Crystal record: Fe3AgB2 (P6422)

The starting structure is that of MgNi3B2 (P6422), with Ni replaced by Fe, and Mg replaced by Ag.

VASP relaxed the atoms and the lattice in PBE, with PBE PAW potentials (B, Fe_pv, Ag), a 520 eV cutoff, Gaussian smearing of 0.1 eV and 6×6×3 k-points along the computed cell's own vectors. The spins are collinear and spin–orbit coupling is left out, so no moment has an orbital part. An atom's moment is the part within a sphere round it, so the atoms' moments needn't add up to the cell's. In a test, such moments on V to Ni lay typically 0.2 to 0.4 μB from measured ordered moments. In a test, a search of spin orders like the one below ended with antiparallel spins for three in four known antiferromagnets, and with parallel ones for seven in eight ferromagnets.

Computing times, on virtual CPUs of a shared Intel Xeon server
Method | k-points | Work | Runs | Total CPU time
PBE (VASP) | 6×6×3 | 1 cell of 18 atoms, relaxed | 4 | 2.8 h
A total includes any relaxation, mostly from another method's geometry, and further runs for band edges, spin states, other properties or references, whose cells and meshes can differ.

The PBE formation energy is against the pure elements, each relaxed by the same method, and has no fitted corrections. In a test on known compounds, such values lay typically 0.05 eV per atom from measured enthalpies, and over 0.18 in one case of ten. It doesn't show whether the crystal is stable against other compounds.

The crystal is hexagonal, P6422 (No. 181), with a = 4.982 Å, c = 8.846 Å. These and the sites are of the conventional cell, and the computed one has 18 atoms.

Element | Site | Position | Spin moment in PBE (μB)
B | 6i | 0.6043, 0.2086, 0 | −0.08
Fe | 6f | 0, 1/2, 0.1236 | 1.84
Fe | 3d | 1/2, 0, 1/2 | 2.39
Ag | 3a | 0, 0, 0 | 0.04

Net spin moment of the 18-atom cell: PBE gives 17.80 μB
Formation energy: PBE gives −0.019 eV/atom
Volume: PBE gives 10.57 Å³ per atom

In PBE the state given has parallel spins, and no gap or one of under 0.1 eV. Its spins started with sizes of 3 μB on Fe. The crystal was first relaxed from a start with parallel spins, and two other patterns of signs were then tried at that geometry. The first state is the one given. The nearest other had antiparallel spins that don't cancel, with a net moment of 6.42 μB for this cell, and lay 70 meV per atom of Fe above it. An order that wasn't tried may lie lower. The relaxation kept the symmetry of the atoms and their starting spins. Any distortions of under 0.02 Å were then averaged out.